Relaxed structures from a DFT study of F on O's site in SnO2 (P42/mnm)

They can include metastable forms and reference structures, such as a clean host or a free molecule. Learned potentials proposed many of the starting structures, and made any amorphous part.

A periodic cell (FO47Sn24, charge +1), relaxed in r2SCAN:
72
Lattice="9.5187 0 0 0 9.5187 0 0 0 9.6027" pbc="T T T"
O 3.803 0.925 1.584
O 8.623 0.937 1.572
Sn 7.136 2.381 1.596
O 0.929 3.805 1.584
O 5.66 3.822 1.599
O 3.821 5.657 1.599
O 8.594 5.672 1.6
Sn 2.383 7.135 1.596
Sn 7.115 7.114 1.609
O 0.944 8.627 1.571
O 5.675 8.594 1.6
Sn 2.457 2.457 1.67
Sn 0.009 0.007 3.192
O 6.216 1.449 3.192
O 1.469 1.468 3.173
O 8.068 3.292 3.194
Sn 4.783 4.781 3.21
Sn 9.516 4.754 3.199
O 1.448 6.218 3.192
O 6.225 6.225 3.214
O 3.295 8.065 3.194
O 8.073 8.068 3.179
Sn 4.755 9.515 3.199
O 3.331 3.329 3.252
O 3.829 0.92 4.798
O 8.613 0.93 4.799
Sn 2.366 2.364 4.798
Sn 7.14 2.374 4.799
O 0.923 3.829 4.798
O 5.708 3.849 4.798
O 3.849 5.705 4.799
O 8.598 5.685 4.799
Sn 2.375 7.138 4.799
Sn 7.167 7.165 4.8
O 0.933 8.613 4.799
O 5.688 8.598 4.798
O 3.333 3.328 6.344
Sn 0.009 0.007 6.407
O 6.217 1.449 6.405
O 1.467 1.47 6.424
O 8.068 3.291 6.404
Sn 4.783 4.781 6.387
Sn 9.516 4.753 6.397
O 1.448 6.217 6.405
O 6.225 6.225 6.385
O 3.295 8.065 6.404
O 8.073 8.069 6.42
Sn 4.754 9.515 6.397
Sn 2.459 2.457 7.926
O 3.803 0.925 8.013
O 8.623 0.937 8.027
Sn 7.136 2.381 8.001
O 0.931 3.806 8.013
O 5.66 3.821 7.998
O 3.821 5.656 7.998
O 8.593 5.671 7.997
Sn 2.382 7.135 8.001
Sn 7.116 7.114 7.989
O 0.943 8.627 8.027
O 5.675 8.595 7.997
O 6.216 1.448 9.6
F 1.443 1.455 9.601
O 3.28 3.275 9.6
O 8.06 3.304 9.6
Sn 4.76 4.759 9.6
Sn 9.512 4.761 9.6
O 1.447 6.218 9.6
O 6.203 6.203 9.6
O 8.016 8.01 9.601
O 3.31 8.053 9.6
Sn 9.422 9.421 9.601
Sn 4.762 9.511 9.6

A periodic cell (FO95Sn48, charge +1), relaxed in r2SCAN:
144
Lattice="-9.5187 -9.5187 0 9.5187 -9.5187 0 0 -9.5187 9.6027" pbc="T T T"
F 1.442 -17.59 0.001
O -1.446 -15.733 0
Sn -4.756 -14.275 0
Sn -0.002 -14.273 0
O -3.301 -12.819 0
O 1.462 -12.839 0
O -6.211 -10.967 0
O -1.456 -10.975 0
O 3.307 -10.987 0
Sn -4.754 -9.521 0
Sn 0.001 -9.519 0
Sn 4.757 -9.524 0
O -3.32 -8.057 0
O 1.455 -8.064 0
O 6.228 -8.077 0
O -6.246 -6.248 0
O -1.467 -6.212 0
O 3.309 -6.21 0
Sn -4.763 -4.764 0
Sn -0.005 -4.762 0
O -3.321 -3.321 0
O 1.441 -3.291 0
O -1.505 -1.507 0
Sn -0.101 -0.101 0
O -0.894 -18.099 1.572
Sn -2.381 -16.653 1.597
O -3.83 -15.199 1.597
O 0.933 -15.238 1.589
O -0.916 -13.36 1.603
O 3.82 -13.379 1.605
O -5.68 -13.349 1.598
Sn -7.133 -11.9 1.597
Sn -2.378 -11.897 1.599
Sn 2.377 -11.902 1.602
Sn 7.112 -11.926 1.613
O 5.681 -10.454 1.599
O -8.577 -10.411 1.571
O -3.841 -10.434 1.603
O 0.923 -10.448 1.6
O -5.72 -8.588 1.589
O -0.929 -8.596 1.6
O 3.837 -8.596 1.598
Sn -2.382 -7.143 1.602
Sn 2.383 -7.136 1.591
O -3.86 -5.698 1.605
O 0.923 -5.682 1.598
O -0.935 -3.838 1.599
Sn 2.452 -16.586 1.685
O -1.449 -20.488 3.185
Sn 0.007 -19.03 3.196
O -3.293 -17.591 3.193
O 1.469 -17.568 3.195
O -6.211 -15.731 3.188
O -1.444 -15.744 3.196
Sn -4.754 -14.273 3.195
Sn 0 -14.284 3.205
Sn 4.777 -14.261 3.219
O -8.072 -12.812 3.193
O -3.297 -12.816 3.2
O 1.457 -12.835 3.202
O 6.217 -12.821 3.219
O -6.224 -10.964 3.196
O -1.45 -10.97 3.194
O 3.305 -10.98 3.201
Sn -4.765 -9.519 3.206
Sn 0 -9.519 3.199
Sn 4.761 -9.522 3.198
O -3.316 -8.062 3.202
O 1.452 -8.066 3.185
O -1.461 -6.214 3.201
Sn -0.003 -4.758 3.198
O 3.329 -15.71 3.266
O -0.922 -22.87 4.801
Sn -2.365 -21.403 4.807
O -3.832 -19.96 4.801
O 0.928 -19.954 4.796
O -0.917 -18.11 4.796
O 3.831 -18.113 4.807
Sn -2.38 -16.661 4.799
Sn 2.375 -16.663 4.836
O -3.824 -15.197 4.79
O 0.925 -15.207 4.807
O 5.695 -15.197 4.812
O -0.922 -13.352 4.802
O -5.678 -13.343 4.791
O 3.841 -13.343 4.812
Sn -7.141 -11.899 4.799
Sn -2.365 -11.884 4.796
Sn 2.377 -11.899 4.804
O -3.832 -10.441 4.802
O 0.928 -10.435 4.807
O -0.917 -8.591 4.807
O 3.831 -8.595 4.796
Sn -2.38 -7.142 4.804
Sn 2.374 -7.145 4.766
O 0.925 -5.688 4.796
O -6.19 -15.709 6.337
Sn 0 -23.803 6.397
O 1.457 -22.353 6.401
O -1.45 -20.489 6.408
O 3.305 -20.499 6.402
Sn -4.765 -19.038 6.397
Sn 0 -19.038 6.404
Sn 4.761 -19.041 6.405
O -3.316 -17.581 6.401
O 1.453 -17.585 6.418
O 6.225 -17.591 6.41
O -1.461 -15.733 6.402
O 3.308 -15.731 6.415
O 8.075 -15.744 6.407
Sn -4.742 -14.261 6.384
Sn -0.003 -14.277 6.405
Sn 4.765 -14.273 6.408
O -3.302 -12.82 6.384
O 1.446 -12.812 6.41
O 6.221 -12.816 6.403
O -1.45 -10.969 6.418
O 3.294 -10.964 6.407
Sn 0.007 -9.512 6.407
O 1.469 -8.048 6.408
Sn -7.066 -16.585 7.917
O 0.933 -24.756 8.014
O -0.916 -22.879 8
O 3.82 -22.898 7.998
Sn -2.378 -21.416 8.004
Sn 2.377 -21.42 8.001
O -3.841 -19.953 8
O 0.923 -19.967 8.003
O 5.681 -19.973 8.003
O -5.721 -18.107 8.014
O -0.929 -18.115 8.003
O 3.837 -18.115 8.005
O 8.624 -18.099 8.031
Sn -2.382 -16.661 8.001
Sn 2.383 -16.655 8.012
Sn 7.138 -16.653 8.006
O -3.86 -15.217 7.998
O 0.923 -15.201 8.005
O 5.689 -15.199 8.005
O -0.935 -13.357 8.003
O 3.839 -13.349 8.005
Sn -2.407 -11.926 7.99
Sn 2.385 -11.9 8.006
O 0.941 -10.411 8.031

A periodic cell (FO47Sn24, charge +1), relaxed in HSE06:
72
Lattice="9.5187 0 0 0 9.5187 0 0 0 9.6027" pbc="T T T"
O 3.806 0.929 1.586
O 8.621 0.928 1.569
Sn 7.137 2.381 1.596
O 0.933 3.807 1.586
O 5.66 3.825 1.598
O 3.825 5.657 1.598
O 8.596 5.669 1.599
Sn 2.383 7.136 1.596
Sn 7.115 7.113 1.612
O 0.933 8.624 1.569
O 5.672 8.596 1.599
Sn 2.459 2.458 1.673
Sn 0.009 0.008 3.193
O 1.473 1.472 3.176
O 6.218 1.452 3.192
O 3.33 3.327 3.25
O 8.067 3.291 3.192
Sn 4.782 4.781 3.21
Sn 9.516 4.756 3.2
O 1.451 6.219 3.192
O 6.225 6.225 3.211
O 3.294 8.064 3.192
O 8.072 8.068 3.18
Sn 4.757 9.514 3.2
O 3.831 0.919 4.799
O 8.614 0.93 4.799
Sn 2.369 2.368 4.798
Sn 7.14 2.376 4.799
O 0.922 3.831 4.799
O 5.705 3.851 4.799
O 3.851 5.702 4.799
O 8.6 5.684 4.799
Sn 2.377 7.139 4.799
Sn 7.165 7.164 4.798
O 0.932 8.614 4.799
O 5.687 8.6 4.799
O 3.331 3.327 6.347
Sn 0.009 0.008 6.405
O 1.472 1.474 6.422
O 6.218 1.452 6.405
O 8.067 3.291 6.405
Sn 4.782 4.781 6.387
Sn 9.516 4.755 6.397
O 1.452 6.219 6.405
O 6.226 6.226 6.386
O 3.294 8.064 6.405
O 8.071 8.068 6.417
Sn 4.757 9.514 6.397
Sn 2.46 2.458 7.924
O 3.806 0.929 8.011
O 8.622 0.928 8.028
Sn 7.137 2.381 8.002
O 0.933 3.808 8.012
O 5.66 3.825 8
O 3.825 5.657 7.999
O 8.596 5.669 7.998
Sn 2.383 7.136 8.002
Sn 7.115 7.113 7.986
O 0.933 8.623 8.028
O 5.672 8.596 7.999
F 1.443 1.45 9.601
O 6.218 1.45 9.6
O 3.275 3.271 9.6
O 8.058 3.302 9.6
Sn 4.761 4.76 9.6
Sn 9.514 4.759 9.6
O 1.449 6.219 9.6
O 6.205 6.205 9.6
O 8.011 8.006 9.6
O 3.307 8.053 9.6
Sn 9.413 9.412 9.6
Sn 4.761 9.512 9.6

A periodic cell (FO47Sn24, net moment 1 μB), relaxed in HSE06:
72
Lattice="9.5187 0 0 0 9.5187 0 0 0 9.6027" pbc="T T T"
F 1.445 1.448 0.001
O 6.219 1.452 -0.001
O 8.061 3.308 -0.001
Sn 4.764 4.763 -0.001
Sn 9.516 4.763 -0.001
O 6.206 6.207 0
O 3.314 8.055 0
Sn 9.419 9.417 -0.001
Sn 4.765 9.514 -0.001
O 3.81 0.931 1.589
O 8.621 0.932 1.574
Sn 7.141 2.384 1.598
O 0.936 3.81 1.586
O 5.665 3.826 1.6
O 3.826 5.66 1.603
O 8.596 5.675 1.603
Sn 2.386 7.139 1.598
Sn 7.119 7.117 1.612
O 0.938 8.623 1.571
O 5.68 8.597 1.601
Sn 2.465 2.462 1.676
Sn 0.013 0.01 3.195
O 1.473 1.474 3.178
O 6.22 1.454 3.195
O 8.07 3.296 3.195
Sn 0 4.758 3.201
Sn 4.786 4.783 3.213
O 1.453 6.22 3.195
O 6.227 6.228 3.214
O 3.301 8.066 3.195
O 8.076 8.071 3.183
Sn 4.76 9.517 3.202
O 3.337 3.331 3.254
O 3.833 0.922 4.802
O 8.614 0.933 4.802
Sn 2.371 2.369 4.801
Sn 7.144 2.378 4.801
O 0.927 3.833 4.799
O 5.711 3.853 4.8
O 3.853 5.706 4.801
O 8.602 5.689 4.801
Sn 2.381 7.141 4.801
Sn 7.168 7.166 4.801
O 0.938 8.615 4.8
O 5.694 8.602 4.8
O 3.337 3.331 6.348
Sn 0.013 0.011 6.406
O 1.473 1.474 6.422
O 6.219 1.454 6.407
O 8.071 3.295 6.406
Sn 0 4.758 6.399
Sn 4.786 4.784 6.388
O 1.454 6.22 6.407
O 6.227 6.228 6.387
O 3.301 8.066 6.406
O 8.076 8.071 6.419
Sn 4.76 9.516 6.4
Sn 2.463 2.461 7.925
O 3.809 0.93 8.015
O 8.623 0.933 8.03
Sn 7.141 2.384 8.003
O 0.935 3.81 8.012
O 5.667 3.828 7.998
O 3.827 5.661 8.001
O 8.596 5.675 8
Sn 2.386 7.139 8.003
Sn 7.118 7.116 7.988
O 0.938 8.623 8.028
O 5.68 8.596 7.999
O 3.283 3.278 9.601
O 1.451 6.22 9.601
O 8.016 8.01 9.601

A periodic cell (FO47Sn24, charge +1), relaxed in DD-RSH-CAM:
72
Lattice="9.5187 0 0 0 9.5187 0 0 0 9.6027" pbc="T T T"
O 3.81 0.93 1.587
O 8.62 0.921 1.569
Sn 7.137 2.381 1.596
O 0.934 3.811 1.587
O 5.659 3.829 1.598
O 3.829 5.656 1.597
O 8.599 5.666 1.599
Sn 2.383 7.136 1.596
Sn 7.116 7.115 1.611
O 0.926 8.623 1.569
O 5.669 8.599 1.599
Sn 2.457 2.456 1.674
Sn 0.009 0.007 3.193
O 1.476 1.476 3.179
O 6.22 1.455 3.193
O 3.327 3.325 3.245
O 8.065 3.29 3.192
Sn 4.782 4.78 3.211
Sn 9.515 4.756 3.201
O 1.455 6.221 3.193
O 6.227 6.227 3.208
O 3.292 8.062 3.192
O 8.069 8.065 3.183
Sn 4.758 9.514 3.201
O 3.834 0.918 4.799
O 8.616 0.927 4.798
Sn 2.373 2.372 4.798
Sn 7.14 2.377 4.799
O 0.92 3.834 4.799
O 5.701 3.853 4.799
O 3.853 5.699 4.799
O 8.602 5.682 4.799
Sn 2.379 7.139 4.799
Sn 7.161 7.16 4.798
O 0.93 8.616 4.799
O 5.685 8.602 4.799
Sn 0.009 0.008 6.404
O 1.476 1.477 6.419
O 6.221 1.455 6.405
O 3.328 3.324 6.352
O 8.065 3.289 6.405
Sn 4.782 4.781 6.387
Sn 9.516 4.756 6.397
O 1.455 6.221 6.405
O 6.227 6.227 6.389
O 3.292 8.062 6.406
O 8.068 8.065 6.415
Sn 4.758 9.514 6.397
Sn 2.457 2.456 7.924
O 3.81 0.93 8.01
O 8.621 0.921 8.028
Sn 7.138 2.381 8.002
O 0.934 3.811 8.011
O 5.659 3.829 8
O 3.829 5.656 8
O 8.599 5.666 7.999
Sn 2.383 7.136 8.002
Sn 7.116 7.115 7.987
O 0.926 8.622 8.028
O 5.67 8.599 7.999
F 1.446 1.451 9.601
O 6.219 1.453 9.6
O 3.27 3.266 9.6
O 8.057 3.299 9.6
Sn 4.762 4.761 9.6
Sn 9.515 4.758 9.6
O 1.452 6.22 9.6
O 6.208 6.208 9.6
O 8.01 8.005 9.6
O 3.303 8.053 9.6
Sn 9.412 9.41 9.6
Sn 4.76 9.513 9.6

A periodic cell (FO47Sn24, net moment 1 μB), relaxed in DD-RSH-CAM:
72
Lattice="9.5187 0 0 0 9.5187 0 0 0 9.6027" pbc="T T T"
F 1.447 1.449 0.001
O 6.221 1.455 -0.001
O 8.06 3.305 -0.001
Sn 4.765 4.763 -0.001
Sn 9.517 4.762 -0.001
O 6.208 6.209 -0.001
O 3.31 8.054 0
Sn 9.417 9.415 -0.001
Sn 4.764 9.515 -0.001
O 3.814 0.932 1.59
O 8.621 0.926 1.574
Sn 7.141 2.384 1.598
O 0.937 3.814 1.587
O 5.665 3.83 1.6
O 3.83 5.66 1.602
O 8.599 5.673 1.602
Sn 2.386 7.139 1.598
Sn 7.12 7.118 1.612
O 0.931 8.622 1.571
O 5.677 8.599 1.6
Sn 2.462 2.459 1.676
Sn 0.013 0.01 3.196
O 1.476 1.477 3.181
O 6.222 1.457 3.195
O 3.334 3.328 3.249
O 8.069 3.295 3.195
Sn 0 4.759 3.202
Sn 4.785 4.783 3.213
O 1.457 6.222 3.195
O 6.229 6.229 3.211
O 3.299 8.064 3.195
O 8.072 8.068 3.185
Sn 4.761 9.517 3.203
O 3.836 0.92 4.802
O 8.616 0.93 4.802
Sn 2.375 2.373 4.801
Sn 7.144 2.38 4.801
O 0.925 3.836 4.799
O 5.708 3.855 4.8
O 3.855 5.703 4.801
O 8.604 5.687 4.801
Sn 2.382 7.142 4.801
Sn 7.165 7.163 4.801
O 0.935 8.616 4.799
O 5.692 8.604 4.8
Sn 0.013 0.011 6.406
O 1.476 1.477 6.42
O 6.222 1.457 6.407
O 3.334 3.329 6.352
O 8.069 3.294 6.407
Sn 0 4.758 6.399
Sn 4.785 4.783 6.388
O 1.457 6.222 6.406
O 6.229 6.229 6.39
O 3.299 8.064 6.407
O 8.073 8.068 6.417
Sn 4.761 9.516 6.399
Sn 2.461 2.459 7.925
O 3.813 0.931 8.014
O 8.622 0.927 8.03
Sn 7.142 2.384 8.003
O 0.936 3.814 8.011
O 5.666 3.832 7.999
O 3.831 5.661 8.001
O 8.599 5.672 8.001
Sn 2.386 7.139 8.003
Sn 7.119 7.117 7.989
O 0.931 8.622 8.028
O 5.677 8.599 7.999
O 3.278 3.274 9.601
O 1.454 6.222 9.602
O 8.015 8.01 9.601
